Relaxed structures: Na2SrV4O12

In Na2SrV4O12, a fraction x of the Sr atoms was replaced by Ca. Every composition used one cell of 38 atoms with 2 of these sites, and the atoms and the lattice relaxed.

Na2CaV4O12 (P4/nbm), relaxed in PBEsol (VASP):
{"group": "P4/nbm", "origin": 2, "cell": {"a": 10.349, "c": 4.963}, "sites": [["Ca", "2b", 0.25, 0.25, 0.5], ["Na", "4f", 0, 0, 0.5], ["O", "8m", 0.1286, 0.6286, 0.1474], ["O", "16n", 0.0612, 0.1841, 0.758], ["V", "8k", 0.0267, 0.75, 0]]}
